Relaxed structures: Cd3SeS2

The amount of Al in Cd3SeS2 was varied, by putting it in place of one Cd atom (next to 2 S and 2 Se) in cells of 36 and 12 atoms. In each cell the atoms and the lattice relaxed.

Cd3SeS2 (Cmc21), relaxed in LDA (CP2K):
{"group": "Cmc2_1", "cell": {"a": 12.472, "b": 7.199, "c": 6.791}, "sites": [["Cd", "4a", 0, 0.1764, 0.0099], ["Cd", "8b", 0.1714, 0.3378, 0.4947], ["S", "8b", 0.1683, 0.3351, 0.1241], ["Se", "4a", 0, 0.1696, 0.6249]]}

Al substituting for Cd (next to 2 S and 2 Se) in Cd3SeS2 (Cmc21), 5.56% Al, relaxed in r2SCAN (VASP):
36
Lattice="-6.3249 3.6517 -6.902 0.0012 -7.2872 -6.8945 -6.3115 -3.6426 6.8945" pbc="T T T"
Se -8.44 -4.842 -11.23
S -4.197 -4.84 -11.219
S -6.31 -0.992 -11.113
Se -6.3 1.209 -7.965
Se -6.299 -6.079 -7.756
S -10.579 -6.069 -7.743
S -2.084 -6.039 -7.743
S -8.448 -2.377 -7.743
S -4.225 -2.42 -7.743
Cd -8.495 -4.811 -6.993
Cd -4.143 -4.816 -6.876
Cd -6.326 -1.277 -6.88
S -6.309 -8.543 -4.326
Se -8.443 -4.841 -4.336
S -4.17 -4.838 -4.326
S -6.322 -1.231 -4.324
S -10.711 -1.325 -4.219
Se -1.949 -1.304 -4.234
Cd -6.242 -6.112 -3.579
Cd -6.258 1.184 -3.507
Cd -10.579 -6.086 -3.402
Cd -2.101 -5.987 -3.395
Cd -4.272 -2.472 -3.403
Cd -8.432 -2.368 -3.402
Se -6.298 -6.079 -0.92
S -4.227 -2.462 -0.849
S -8.432 -2.417 -0.849
Cd -2.167 -1.178 -0.094
Cd -8.453 -4.835 -0.045
Cd -6.316 -1.29 0.019
Cd -10.472 -1.169 0.014
Cd -6.315 -8.524 0.07
Cd -4.19 -4.842 0.07
Al -6.248 -6.108 3.401
Cd -4.281 -2.473 3.499
Cd -8.41 -2.35 3.492

Al substituting for Cd (next to 2 S and 2 Se) in Cd3SeS2 (Cmc21), 5.56% Al, relaxed in PBEsol (GPAW):
36
Lattice="-6.2548 3.6112 -6.8278 0.0013 -7.2081 -6.8213 -6.243 -3.6029 6.8213" pbc="T T T"
Se -8.347 -4.79 -11.108
S -4.15 -4.788 -11.098
S -6.241 -1.018 -11.007
Se -6.231 1.195 -7.851
S -10.461 -6.004 -7.662
Se -6.23 -6.013 -7.674
S -2.062 -5.973 -7.661
S -8.354 -2.353 -7.662
S -4.181 -2.396 -7.662
Cd -8.404 -4.758 -6.918
Cd -4.096 -4.763 -6.8
Cd -6.256 -1.268 -6.803
S -6.24 -8.45 -4.278
Se -8.349 -4.789 -4.289
S -4.124 -4.786 -4.278
S -6.252 -1.219 -4.277
S -10.562 -1.292 -4.185
Se -1.955 -1.273 -4.198
Cd -6.171 -6.047 -3.538
Cd -6.186 1.169 -3.473
Cd -10.463 -6.025 -3.364
Cd -2.079 -5.923 -3.359
Cd -4.23 -2.447 -3.364
Cd -8.336 -2.341 -3.364
Se -6.231 -6.012 -0.906
S -8.339 -2.388 -0.841
S -4.182 -2.434 -0.84
Cd -2.147 -1.163 -0.092
Cd -8.368 -4.779 -0.049
Cd -6.247 -1.278 0.021
Cd -10.354 -1.155 0.019
Cd -6.247 -8.436 0.067
Cd -4.14 -4.787 0.067
Al -6.18 -6.042 3.359
Cd -4.233 -2.444 3.463
Cd -8.319 -2.32 3.457

Al substituting for Cd (next to 2 S and 2 Se) in Cd3SeS2 (Cmc21), 5.56% Al, relaxed in LDA (CP2K):
36
Lattice="-6.2251 3.5941 -6.8132 0.0016 -7.1734 -6.8069 -6.2132 -3.5853 6.8069" pbc="T T T"
Se -8.306 -4.768 -11.091
S -4.132 -4.764 -11.078
S -6.211 -1 -10.981
Se -6.201 1.189 -7.843
Se -6.2 -5.984 -7.663
S -10.411 -5.973 -7.648
S -2.051 -5.945 -7.646
S -4.158 -2.383 -7.648
S -8.315 -2.343 -7.648
Cd -8.357 -4.738 -6.896
Cd -4.081 -4.743 -6.786
Cd -6.226 -1.254 -6.791
S -6.209 -8.408 -4.272
Se -8.309 -4.766 -4.284
S -4.106 -4.764 -4.272
S -6.224 -1.212 -4.271
S -10.523 -1.292 -4.174
Se -1.94 -1.271 -4.186
Cd -6.147 -6.014 -3.522
Cd -6.162 1.167 -3.46
Cd -10.41 -5.99 -3.357
Cd -2.067 -5.9 -3.353
Cd -4.204 -2.431 -3.358
Cd -8.299 -2.335 -3.357
Se -6.203 -5.982 -0.907
S -8.299 -2.379 -0.841
S -4.16 -2.423 -0.839
Cd -2.128 -1.162 -0.088
Cd -8.321 -4.759 -0.032
Cd -6.217 -1.265 0.021
Cd -10.311 -1.153 0.016
Cd -6.216 -8.387 0.071
Cd -4.126 -4.768 0.071
Al -6.151 -6.012 3.358
Cd -8.28 -2.315 3.449
Cd -4.208 -2.432 3.453

Al substituting for Cd (next to 2 S and 2 Se) in Cd3SeS2 (Cmc21), 16.7% Al, relaxed in r2SCAN (VASP):
12
Lattice="-0.0137 0.0079 -6.8387 6.3387 -3.6596 0.0168 0.0201 -7.2845 0.0084" pbc="T T T"
Cd 2.141 -8.482 -6.797
Cd 6.337 -8.534 -6.789
Se 4.403 -4.966 -4.218
S 0.025 -4.631 -4.209
S 1.924 -1.343 -4.209
Al 0.066 -2.463 -3.511
Cd 2.06 -6.113 -3.357
Cd 4.245 -9.648 -3.349
Se 0.022 -2.437 -1.087
S 4.24 -9.692 -0.769
S 2.095 -6.087 -0.778
Cd 4.198 -4.848 -0.073

Al substituting for Cd (next to 2 S and 2 Se) in Cd3SeS2 (Cmc21), 16.7% Al, relaxed in PBEsol (GPAW):
12
Lattice="-0.0117 0.0067 -6.7854 6.2655 -3.6174 0.0143 0.017 -7.2054 0.0071" pbc="T T T"
Cd 2.12 -8.387 -6.744
Cd 6.263 -8.446 -6.737
Se 4.319 -4.892 -4.195
S 0.023 -4.623 -4.185
S 1.938 -1.307 -4.185
Al 0.067 -2.437 -3.489
Cd 4.195 -9.54 -3.317
Cd 2.034 -6.049 -3.324
Se 0.021 -2.411 -1.054
S 4.188 -9.585 -0.774
S 2.069 -6.02 -0.781
Cd 4.142 -4.79 -0.076

Al substituting for Cd (next to 2 S and 2 Se) in Cd3SeS2 (Cmc21), 16.7% Al, relaxed in LDA (CP2K):
12
Lattice="-0.01 0.0058 -6.765 6.2306 -3.5972 0.0123 0.0126 -7.1726 0.0061" pbc="T T T"
Cd 2.098 -8.354 -6.725
Cd 6.228 -8.395 -6.719
Se 4.298 -4.87 -4.182
S 0.02 -4.587 -4.171
S 1.914 -1.307 -4.171
Al 0.063 -2.425 -3.475
Cd 4.169 -9.499 -3.313
Cd 2.024 -6.019 -3.319
Se 0.021 -2.4 -1.062
S 4.162 -9.542 -0.774
S 2.058 -5.992 -0.78
Cd 4.128 -4.772 -0.067
